Relaxed structures: LiNbO3

In LiNbO3, one Li atom in 8 was replaced by K, Ni or Zn. All runs used one cell of 40 atoms, in which the atoms and the lattice relaxed.

K substituting for Li in LiNbO3 (R3c), 1 in 8, relaxed in r2SCAN:
{"group": "R3", "cell": {"a": 10.539, "c": 13.871}, "sites": [["K", "3a", 0, 0, 0.9646], ["Li", "3a", 0, 0, 0.5001], ["Li", "9b", 0.0025, 0.5064, 0.9995], ["Li", "9b", 0.1655, 0.8312, 0.834], ["Nb", "3a", 0, 0, 0.2154], ["Nb", "3a", 0, 0, 0.7223], ["Nb", "9b", 0.0118, 0.5079, 0.2181], ["Nb", "9b", 0.1688, 0.3388, 0.0513], ["O", "9b", 0.0059, 0.6996, 0.4459], ["O", "9b", 0.0071, 0.1893, 0.4481], ["O", "9b", 0.0081, 0.7811, 0.945], ["O", "9b", 0.017, 0.8619, 0.617], ["O", "9b", 0.0285, 0.1701, 0.1159], ["O", "9b", 0.0289, 0.3615, 0.6171], ["O", "9b", 0.1664, 0.1382, 0.2814], ["O", "9b", 0.1686, 0.0273, 0.7879]]}

K substituting for Li in LiNbO3 (R3c), 1 in 8, relaxed in PBEsol:
{"group": "R3", "cell": {"a": 10.521, "c": 13.809}, "sites": [["K", "3a", 0, 0, 0.9643], ["Li", "3a", 0, 0, 0.4997], ["Li", "9b", 0.0026, 0.5065, 0.9988], ["Li", "9b", 0.1655, 0.8309, 0.8332], ["Nb", "3a", 0, 0, 0.2144], ["Nb", "3a", 0, 0, 0.7216], ["Nb", "9b", 0.0114, 0.5072, 0.2173], ["Nb", "9b", 0.1689, 0.3387, 0.0505], ["O", "9b", 0.0062, 0.7001, 0.4464], ["O", "9b", 0.0072, 0.1898, 0.4485], ["O", "9b", 0.0082, 0.7811, 0.9457], ["O", "9b", 0.0181, 0.8627, 0.6177], ["O", "9b", 0.029, 0.1695, 0.1162], ["O", "9b", 0.0291, 0.3624, 0.6175], ["O", "9b", 0.1667, 0.1375, 0.2818], ["O", "9b", 0.1691, 0.0283, 0.7884]]}

Ni substituting for Li in LiNbO3 (R3c), 1 in 8, spin-polarized, relaxed in r2SCAN:
{"group": "R3", "cell": {"a": 10.277, "c": 13.92}, "sites": [["Li", "3a", 0, 0, 0.5026], ["Li", "9b", 0.0009, 0.4987, 0.4975], ["Li", "9b", 0.1664, 0.3366, 0.3321], ["Nb", "3a", 0, 0, 0.217], ["Nb", "3a", 0, 0, 0.7176], ["Nb", "9b", 0.0011, 0.5009, 0.2161], ["Nb", "9b", 0.1678, 0.8297, 0.0485], ["Ni", "3a", 0, 0, 0.0125], ["O", "9b", 0.0033, 0.8211, 0.9482], ["O", "9b", 0.0045, 0.1896, 0.4489], ["O", "9b", 0.0046, 0.6872, 0.4487], ["O", "9b", 0.0055, 0.3147, 0.9481], ["O", "9b", 0.0163, 0.1598, 0.1139], ["O", "9b", 0.0173, 0.8558, 0.6141], ["O", "9b", 0.1721, 0.1504, 0.2827], ["O", "9b", 0.1724, 0.0228, 0.7798]]}

Ni substituting for Li in LiNbO3 (R3c), 1 in 8, spin-polarized, relaxed in PBEsol:
{"group": "R3", "cell": {"a": 10.253, "c": 13.872}, "sites": [["Li", "3a", 0, 0, 0.5001], ["Li", "9b", 0.003, 0.5008, 0.4991], ["Li", "9b", 0.1667, 0.3353, 0.3318], ["Nb", "3a", 0, 0, 0.2185], ["Nb", "3a", 0, 0, 0.7158], ["Nb", "9b", 0.0002, 0.5004, 0.2152], ["Nb", "9b", 0.1662, 0.3337, 0.0491], ["Ni", "3a", 0, 0, 0.0146], ["O", "9b", 0.0034, 0.6873, 0.4482], ["O", "9b", 0.0034, 0.8198, 0.9476], ["O", "9b", 0.0048, 0.1901, 0.448], ["O", "9b", 0.0066, 0.315, 0.9473], ["O", "9b", 0.0139, 0.1608, 0.1163], ["O", "9b", 0.0181, 0.8565, 0.614], ["O", "9b", 0.1721, 0.1499, 0.2829], ["O", "9b", 0.1729, 0.0241, 0.7795]]}

Zn substituting for Li in LiNbO3 (R3c), 1 in 8, spin-polarized, relaxed in r2SCAN:
{"group": "R3", "cell": {"a": 10.307, "c": 13.899}, "sites": [["Li", "3a", 0, 0, 0.5024], ["Li", "9b", 0.1664, 0.3338, 0.8291], ["Li", "9b", 0.1674, 0.3356, 0.3308], ["Nb", "3a", 0, 0, 0.2123], ["Nb", "3a", 0, 0, 0.7172], ["Nb", "9b", 0.0038, 0.5006, 0.2145], ["Nb", "9b", 0.1683, 0.8284, 0.0471], ["O", "9b", 0.0034, 0.8181, 0.9498], ["O", "9b", 0.004, 0.3138, 0.9501], ["O", "9b", 0.0041, 0.1887, 0.4509], ["O", "9b", 0.0052, 0.6901, 0.4497], ["O", "9b", 0.0181, 0.8559, 0.6162], ["O", "9b", 0.0207, 0.1622, 0.1153], ["O", "9b", 0.171, 0.0226, 0.7831], ["O", "9b", 0.1715, 0.1484, 0.2831], ["Zn", "3a", 0, 0, 0.9949]]}

Zn substituting for Li in LiNbO3 (R3c), 1 in 8, spin-polarized, relaxed in PBEsol:
{"group": "R3", "cell": {"a": 10.302, "c": 13.839}, "sites": [["Li", "3a", 0, 0, 0.5017], ["Li", "9b", 0.1661, 0.3335, 0.8283], ["Li", "9b", 0.1672, 0.3358, 0.33], ["Nb", "3a", 0, 0, 0.2104], ["Nb", "3a", 0, 0, 0.7162], ["Nb", "9b", 0.0038, 0.5007, 0.2133], ["Nb", "9b", 0.1683, 0.8284, 0.0457], ["O", "9b", 0.0032, 0.8177, 0.9507], ["O", "9b", 0.0039, 0.1897, 0.4515], ["O", "9b", 0.0042, 0.3128, 0.9507], ["O", "9b", 0.0052, 0.691, 0.4505], ["O", "9b", 0.0191, 0.857, 0.6168], ["O", "9b", 0.0215, 0.1627, 0.1164], ["O", "9b", 0.1712, 0.0237, 0.7835], ["O", "9b", 0.1714, 0.1476, 0.2838], ["Zn", "3a", 0, 0, 0.9936]]}
